CuAg (P6/mmm)

This crystal was modelled from CuIn (P6/mmm) by replacing In by Ag.

Method
The geometry is from r2SCAN (our DFT code, 500 eV cutoff) under symmetry constraints. Values from the hybrid HSE06 (our DFT code) and PBEsol (our DFT code) follow a separate relaxation.

Computing times, on virtual CPUs of a shared AMD EPYC server
Method | k-points | One run
r2SCAN (our DFT code) | 8×8×8 | 35 s on 1 CPU
r2SCAN (VASP) | 8×8×8 | not given
PBEsol (our DFT code) | 8×8×8 | 21 s on 1 CPU
r2SCAN+D3(BJ)-ATM (our DFT code) | 8×8×8 | 22 s on 1 CPU
HSE06 (our DFT code) | 7×7×7 | 36 s on 6 CPUs
One run is the wall time to compute the 6-atom cell from scratch, at fixed geometry with those k-points, plus any analysis of its bands, orbitals and charges, which differs between methods.

A machine-learned potential finds that this structure, once disturbed, distorts and gains at least 71 meV per atom. HSE06 tends to make a metal's bands too wide and its moments too large, so a GGA is often nearer to measurement. The density of states is a broadened average over interpolated bands, and can be 20% or more from the value at the Fermi level itself.

Structure
The crystal is hexagonal (P6/mmm). Its primitive cell in JSON:
{"lattice_angstrom": [[5.104, 0.0, 0.0], [-2.552, 4.4202, 0.0], [0.0, 0.0, 4.3896]], "species": ["Cu", "Cu", "Cu", "Ag", "Ag", "Ag"], "fractional": [[0.5, 0.0, 0.0], [0.5, 0.5, 0.0], [0.0, 0.5, 0.0], [0.0, 0.0, 0.0], [0.3333, 0.6667, 0.5], [0.6667, 0.3333, 0.5]]}

Properties
Property | r2SCAN | HSE06 | PBEsol
Formation energy (eV/atom) | 0.244 | 0.234 | 0.266
Volume per atom (Å³) | 16.51 | 17.21 | 16.11
Bulk modulus (GPa) | n/a | 79 | 108
Density of states at E_F (states/eV per atom) | 0.30 | 0.27 | 0.32
Shear modulus (GPa) | n/a | n/a | 33
Debye temperature from elasticity (K) | n/a | n/a | 257

It has no band gap in r2SCAN. It has none in HSE06 either.

Experiment
A sample of this composition has been made, with a cell that fits Fm-3m (Klement, 1962).

Stability
At 0 K, r2SCAN finds it unstable, with imaginary vibration at the zone centre (down to 60i cm⁻¹). In r2SCAN it is unstable against its elements.